Relaxed structures: HfMo3N4

In HfMo3N4, every Hf atom was replaced by Ti, Zr or Nb. Each began in the structure of HfMo3N4, and the atoms and the lattice relaxed within its symmetry.

HfMo3N4 (P2/m), unstable to distortion according to a learned potential, relaxed in SCAN (VASP):
{"group": "P2/m", "cell": {"a": 4.963, "b": 2.913, "c": 5.716, "beta": 90.28}, "sites": [["Hf", "1h", 0.5, 0.5, 0.5], ["Mo", "1a", 0, 0, 0], ["Mo", "1c", 0, 0, 0.5], ["Mo", "1e", 0.5, 0.5, 0], ["N", "2m", 0.3342, 0, 0.2461], ["N", "2n", 0.1614, 0.5, 0.7529]]}

HfMo3N4 (P2/m), unstable to distortion according to a learned potential, relaxed in WC (SIESTA):
{"group": "P2/m", "cell": {"a": 4.976, "b": 2.905, "c": 5.716, "beta": 90.17}, "sites": [["Hf", "1h", 0.5, 0.5, 0.5], ["Mo", "1a", 0, 0, 0], ["Mo", "1c", 0, 0, 0.5], ["Mo", "1e", 0.5, 0.5, 0], ["N", "2m", 0.3318, 0, 0.2449], ["N", "2n", 0.1616, 0.5, 0.7533]]}

TiMo3N4 (P2/m), unstable to distortion according to a learned potential, relaxed in SCAN (VASP):
{"group": "P2/m", "cell": {"a": 4.916, "b": 2.851, "c": 5.617, "beta": 90.15}, "sites": [["Mo", "1a", 0, 0, 0], ["Mo", "1c", 0, 0, 0.5], ["Mo", "1e", 0.5, 0.5, 0], ["N", "2m", 0.3363, 0, 0.2561], ["N", "2n", 0.1681, 0.5, 0.7472], ["Ti", "1h", 0.5, 0.5, 0.5]]}

TiMo3N4 (P2/m), unstable to distortion according to a learned potential, relaxed in WC (SIESTA):
{"group": "P2/m", "cell": {"a": 4.916, "b": 2.846, "c": 5.607, "beta": 90.1}, "sites": [["Mo", "1a", 0, 0, 0], ["Mo", "1c", 0, 0, 0.5], ["Mo", "1e", 0.5, 0.5, 0], ["N", "2m", 0.336, 0, 0.2553], ["N", "2n", 0.1685, 0.5, 0.7476], ["Ti", "1h", 0.5, 0.5, 0.5]]}

ZrMo3N4 (P2/m), unstable to distortion according to a learned potential, relaxed in r2SCAN (VASP):
{"group": "P2/m", "cell": {"a": 5.009, "b": 2.928, "c": 5.748, "beta": 90.16}, "sites": [["Mo", "1a", 0, 0, 0], ["Mo", "1c", 0, 0, 0.5], ["Mo", "1e", 0.5, 0.5, 0], ["N", "2m", 0.3303, 0, 0.2408], ["N", "2n", 0.1593, 0.5, 0.7554], ["Zr", "1h", 0.5, 0.5, 0.5]]}

ZrMo3N4 (P2/m), unstable to distortion according to a learned potential, relaxed in SCAN (VASP):
{"group": "P2/m", "cell": {"a": 4.992, "b": 2.923, "c": 5.742, "beta": 90.17}, "sites": [["Mo", "1a", 0, 0, 0], ["Mo", "1c", 0, 0, 0.5], ["Mo", "1e", 0.5, 0.5, 0], ["N", "2m", 0.3305, 0, 0.2401], ["N", "2n", 0.1587, 0.5, 0.7557], ["Zr", "1h", 0.5, 0.5, 0.5]]}

ZrMo3N4 (P2/m), unstable to distortion according to a learned potential, relaxed in WC (SIESTA):
{"group": "P2/m", "cell": {"a": 4.997, "b": 2.909, "c": 5.732, "beta": 90.07}, "sites": [["Mo", "1a", 0, 0, 0], ["Mo", "1c", 0, 0, 0.5], ["Mo", "1e", 0.5, 0.5, 0], ["N", "2m", 0.3289, 0, 0.2406], ["N", "2n", 0.1595, 0.5, 0.7552], ["Zr", "1h", 0.5, 0.5, 0.5]]}

NbMo3N4 (P2/m), unstable to distortion according to a learned potential, relaxed in PBE (VASP):
{"group": "P2/m", "cell": {"a": 4.979, "b": 2.885, "c": 5.721, "beta": 90.09}, "sites": [["Mo", "1a", 0, 0, 0], ["Mo", "1c", 0, 0, 0.5], ["Mo", "1e", 0.5, 0.5, 0], ["N", "2m", 0.3335, 0, 0.2469], ["N", "2n", 0.1648, 0.5, 0.752], ["Nb", "1h", 0.5, 0.5, 0.5]]}

NbMo3N4 (P2/m), unstable to distortion according to a learned potential, relaxed in SCAN (VASP):
{"group": "P2/m", "cell": {"a": 4.956, "b": 2.88, "c": 5.719, "beta": 90.1}, "sites": [["Mo", "1a", 0, 0, 0], ["Mo", "1c", 0, 0, 0.5], ["Mo", "1e", 0.5, 0.5, 0], ["N", "2m", 0.3325, 0, 0.244], ["N", "2n", 0.1624, 0.5, 0.7533], ["Nb", "1h", 0.5, 0.5, 0.5]]}

NbMo3N4 (P2/m), unstable to distortion according to a learned potential, relaxed in WC (SIESTA):
{"group": "P2/m", "cell": {"a": 4.952, "b": 2.867, "c": 5.694, "beta": 90.08}, "sites": [["Mo", "1a", 0, 0, 0], ["Mo", "1c", 0, 0, 0.5], ["Mo", "1e", 0.5, 0.5, 0], ["N", "2m", 0.3328, 0, 0.2467], ["N", "2n", 0.1648, 0.5, 0.752], ["Nb", "1h", 0.5, 0.5, 0.5]]}

NbMo3N4 (P2/m), held on the lattice of HfMo3N4, relaxed in r2SCAN (VASP):
{"group": "P2/m", "cell": {"a": 4.986, "b": 2.922, "c": 5.725, "beta": 90.3}, "sites": [["Mo", "1a", 0, 0, 0], ["Mo", "1c", 0, 0, 0.5], ["Mo", "1e", 0.5, 0.5, 0], ["N", "2m", 0.3356, 0, 0.2471], ["N", "2n", 0.1636, 0.5, 0.752], ["Nb", "1h", 0.5, 0.5, 0.5]]}

NbMo3N4 (P2/m), held on the lattice of HfMo3N4, relaxed in PBE (VASP):
{"group": "P2/m", "cell": {"a": 5.007, "b": 2.925, "c": 5.745, "beta": 90.21}, "sites": [["Mo", "1a", 0, 0, 0], ["Mo", "1c", 0, 0, 0.5], ["Mo", "1e", 0.5, 0.5, 0], ["N", "2m", 0.3347, 0, 0.247], ["N", "2n", 0.164, 0.5, 0.752], ["Nb", "1h", 0.5, 0.5, 0.5]]}

NbMo3N4 (P2/m), held on the lattice of HfMo3N4, relaxed in SCAN (VASP):
{"group": "P2/m", "cell": {"a": 4.963, "b": 2.913, "c": 5.716, "beta": 90.28}, "sites": [["Mo", "1a", 0, 0, 0], ["Mo", "1c", 0, 0, 0.5], ["Mo", "1e", 0.5, 0.5, 0], ["N", "2m", 0.3341, 0, 0.2441], ["N", "2n", 0.1612, 0.5, 0.7534], ["Nb", "1h", 0.5, 0.5, 0.5]]}

NbMo3N4 (P2/m), held on the lattice of HfMo3N4, relaxed in WC (SIESTA):
{"group": "P2/m", "cell": {"a": 4.975, "b": 2.905, "c": 5.716, "beta": 90.17}, "sites": [["Mo", "1a", 0, 0, 0], ["Mo", "1c", 0, 0, 0.5], ["Mo", "1e", 0.5, 0.5, 0], ["N", "2m", 0.3342, 0, 0.2467], ["N", "2n", 0.1637, 0.5, 0.7521], ["Nb", "1h", 0.5, 0.5, 0.5]]}
